Relaxed structures: Mo2SSeTe2

Superlattices of Mo2SSeTe2 and V2SSeTe2 were built with (0001) interfaces. Each has n planes of Mo and then n of V, and n was varied. Each stands free: its atoms and lattice relaxed, so the two kinds of layer share one in-plane lattice. The two pure crystals are given unstrained, in the same structure.

VMoSSeTe2 (P3m1), 2 + 2 superlattice, spin-polarized, relaxed in PBE+D3(BJ):
{"group": "P3m1", "cell": {"a": 3.363, "c": 25.581}, "sites": [["Mo", "1b", "1/3", "2/3", 0.6247], ["Mo", "1c", "2/3", "1/3", 0.8827], ["S", "1b", "1/3", "2/3", 0.4345], ["S", "1b", "1/3", "2/3", 0.9395], ["Se", "1c", "2/3", "1/3", 0.1895], ["Se", "1c", "2/3", "1/3", 0.6882], ["Te", "1b", "1/3", "2/3", 0.3098], ["Te", "1b", "1/3", "2/3", 0.8083], ["Te", "1c", "2/3", "1/3", 0.0581], ["Te", "1c", "2/3", "1/3", 0.5508], ["V", "1b", "1/3", "2/3", 0.1307], ["V", "1c", "2/3", "1/3", 0.3832]]}

V2SSeTe2 (P3m1), spin-polarized, relaxed in PBE+D3(BJ):
{"group": "P3m1", "cell": {"a": 3.376, "c": 12.635}, "sites": [["S", "1a", 0, 0, 0.8709], ["Se", "1c", "2/3", "1/3", 0.3754], ["Te", "1a", 0, 0, 0.6193], ["Te", "1c", "2/3", "1/3", 0.1099], ["V", "1a", 0, 0, 0.2567], ["V", "1c", "2/3", "1/3", 0.7678]]}
